Crystal record: Ag2RuBr6 (R-3)

The starting structure is a calculated one, made by putting other elements into a structure from the Materials Project or the Crystallography Open Database and relaxing it with the learned potential PET-OMat.

Method
Our DFT code relaxed the cell in rVV10, with our DFT code's soft PAW datasets, plane waves to 420 eV, Gaussian smearing of 0.02 eV. A copy was also relaxed with r2SCAN+D3(BJ) (VASP).

Computing times, on virtual CPUs of a shared Intel Xeon server
Method | k-points | One run
rVV10 (our DFT code) | 5×5×5 | 71 s on 1 CPU
r2SCAN+D3(BJ) (VASP) | 5×5×5 | not given
HSE06+D3(BJ) (VASP) | 3×3×3 | not given
PBEsol+DMFT (w2dynamics) | 6×6×6 | not given
One run is the wall time to compute the 9-atom cell from scratch, at fixed geometry with those k-points, plus any analysis of its bands, orbitals and charges, which differs between methods. Semilocal runs correct the energies, forces and stresses of HSE06+D3(BJ) (VASP) for a coarse k-mesh, and a single run's time leaves them out. DMFT's k-points and times are for primitive cells, which can have fewer atoms, and one run covers its bands and all the iterations of its loop.

rVV10 often misses the gap of magnetic compounds like this one. The formation energy's elemental references include the Br2 molecule. Bulk Ag2RuBr6 was computed with parallel spins. At its relaxed geometry under rVV10, the lower of two antiparallel starts ends within 15 meV per magnetic atom, so the true order is left open. The geometry comes from the rVV10 functional, which tends to make lattice constants too large, by up to about 3%.

Structure
The crystal is trigonal (R-3). Its primitive cell in POSCAR format:
Ag2RuBr6
1.0
3.4841 2.0116 5.704
-3.4841 2.0116 5.704
0 -4.0231 5.704
Br Ru Ag
6 1 2
Direct
0.2193 0.6252 0.8989
0.7807 0.3748 0.1011
0.6252 0.8989 0.2193
0.3748 0.1011 0.7807
0.8989 0.2193 0.6252
0.1011 0.7807 0.3748
0 0 0
0.6763 0.6763 0.6763
0.3237 0.3237 0.3237

Stability
At 0 K, rVV10 finds no imaginary vibration at the zone centre.

Properties
Property | rVV10 | r2SCAN+D3(BJ)
Formation energy (eV/atom) | −0.576 | −0.583
Spin moment per atom (μB) | 0.22 | 0.22
Volume per atom (Å³) | 26.65 | 26.11
Bulk modulus (GPa) | 27 | n/a

It has no band gap in rVV10. BEEF-vdW in the program VASP disagrees on the volume per atom, giving 29.99 Å³. The hybrid HSE06+D3(BJ) in our DFT code has no result, as its electronic state failed the program's own checks. The hybrid HISS in our DFT code has no result, as its electronic state failed the program's own checks. Dynamical mean-field theory (PBEsol+DMFT in w2dynamics; U = 4.8 eV and J = 0.62 eV on Ru d; a static U of 3 eV on Br p) describes the paramagnet at 600 K. Such results depend on U and J, and some true Mott insulators stay metals. The paramagnet is a bad metal, in which d electrons of Ru scatter too strongly to form quasiparticles, so it has no mass enhancement. It has unscreened d moments of up to 1.7 μB.